Relaxed structures: SnSiO4

Hydrostatic pressure was applied to SnSiO4. The atoms and the lattice relaxed at each pressure.

SnSiO4 (P21/c), at 2 GPa, relaxed in PBEsol (VASP):
{"group": "P2_1/c", "cell": {"a": 5.258, "b": 4.538, "c": 5.267, "beta": 111.28}, "sites": [["O", "4e", 0.1253, 0.7125, 0.8179], ["O", "4e", 0.3248, 0.1552, 0.1151], ["Si", "2a", 0, 0, 0], ["Sn", "2d", 0.5, 0, 0.5]]}

SnSiO4 (P21/c), at 4 GPa, relaxed in PBEsol (VASP):
{"group": "P2_1/c", "cell": {"a": 5.239, "b": 4.527, "c": 5.248, "beta": 111.09}, "sites": [["O", "4e", 0.1248, 0.7125, 0.8182], ["O", "4e", 0.3254, 0.1544, 0.1145], ["Si", "2a", 0, 0, 0], ["Sn", "2d", 0.5, 0, 0.5]]}

SnSiO4 (P21/c), at 8 GPa, relaxed in PBEsol (VASP):
{"group": "P2_1/c", "cell": {"a": 5.202, "b": 4.506, "c": 5.21, "beta": 110.76}, "sites": [["O", "4e", 0.1237, 0.7123, 0.8188], ["O", "4e", 0.3267, 0.1527, 0.1132], ["Si", "2a", 0, 0, 0], ["Sn", "2d", 0.5, 0, 0.5]]}
